Relaxed structures: Nb3WS6

In Nb3WS6, every Nb atom was replaced by V or Ta. Each began in the structure of Nb3WS6, and the atoms and the lattice relaxed within its symmetry.

Nb3WS6 (R3), relaxed in PBEsol (Quantum ESPRESSO):
{"group": "R3", "cell": {"a": 5.691, "c": 18.409}, "sites": [["Nb", "3a", 0, 0, 0.1678], ["Nb", "3a", 0, 0, 0.3322], ["Nb", "3a", 0, 0, 0.667], ["S", "9b", 0.0076, 0.6699, 0.0848], ["S", "9b", 0.0151, 0.336, 0.5821], ["W", "3a", 0, 0, 0.8324]]}

V3WS6 (R3), held on the lattice of Nb3WS6, spin-polarized, relaxed in PBEsol (Quantum ESPRESSO):
{"group": "R3", "cell": {"a": 5.69, "c": 18.417}, "sites": [["S", "9b", 0.0007, 0.3368, 0.9173], ["S", "9b", 0.0022, 0.664, 0.0835], ["V", "3a", 0, 0, 0.1652], ["V", "3a", 0, 0, 0.3312], ["V", "3a", 0, 0, 0.6675], ["W", "3a", 0, 0, 0.8335]]}
